Relaxed structures: Ti2Pd

In Ti2Pd, one Ti atom in 18 was replaced by Ru or Pt. All runs used one cell of 27 atoms, in which the atoms and the lattice relaxed.

Ru substituting for Ti in Ti2Pd (I4/mmm), 1 in 18, relaxed in r2SCAN (VASP):
{"group": "I4mm", "cell": {"a": 9.299, "c": 9.918}, "sites": [["Pd", "2a", 0, 0, 0.6703], ["Pd", "8c", 0.1615, 0.1615, 0.1664], ["Pd", "8d", 0, 0.3362, 0.6637], ["Ru", "2a", 0, 0, 0.3765], ["Ti", "2a", 0, 0, 0.9987], ["Ti", "8c", 0.1669, 0.1669, 0.8264], ["Ti", "8c", 0.1687, 0.1687, 0.5028], ["Ti", "8d", 0, 0.3314, 0.0001], ["Ti", "8d", 0, 0.3344, 0.3292]]}

Ru substituting for Ti in Ti2Pd (I4/mmm), 1 in 18, relaxed in PBEsol (Quantum ESPRESSO):
{"group": "I4mm", "cell": {"a": 9.264, "c": 9.727}, "sites": [["Pd", "2a", 0, 0, 0.6699], ["Pd", "8c", 0.1612, 0.1612, 0.1669], ["Pd", "8d", 0, 0.3362, 0.664], ["Ru", "2a", 0, 0, 0.3753], ["Ti", "2a", 0, 0, 0.9989], ["Ti", "8c", 0.1669, 0.1669, 0.8268], ["Ti", "8c", 0.1684, 0.1684, 0.5016], ["Ti", "8d", 0, 0.3314, 0], ["Ti", "8d", 0, 0.3345, 0.3297]]}

Pt substituting for Ti in Ti2Pd (I4/mmm), 1 in 18, relaxed in r2SCAN (VASP):
{"group": "I4mm", "cell": {"a": 9.325, "c": 9.9}, "sites": [["Pd", "2a", 0, 0, 0.6725], ["Pd", "8c", 0.1644, 0.1644, 0.1624], ["Pd", "8d", 0, 0.3361, 0.6645], ["Pt", "2a", 0, 0, 0.3708], ["Ti", "2a", 0, 0, 0.0044], ["Ti", "8c", 0.1664, 0.1664, 0.8287], ["Ti", "8c", 0.1706, 0.1706, 0.5042], ["Ti", "8d", 0, 0.3329, 0.9997], ["Ti", "8d", 0, 0.3332, 0.3285]]}

Pt substituting for Ti in Ti2Pd (I4/mmm), 1 in 18, relaxed in PBEsol (Quantum ESPRESSO):
{"group": "I4mm", "cell": {"a": 9.285, "c": 9.715}, "sites": [["Pd", "2a", 0, 0, 0.6719], ["Pd", "8c", 0.1638, 0.1638, 0.1626], ["Pd", "8d", 0, 0.3366, 0.6651], ["Pt", "2a", 0, 0, 0.3693], ["Ti", "2a", 0, 0, 0.0036], ["Ti", "8c", 0.1668, 0.1668, 0.8287], ["Ti", "8c", 0.1702, 0.1702, 0.5035], ["Ti", "8d", 0, 0.3327, 0.9994], ["Ti", "8d", 0, 0.3329, 0.3294]]}
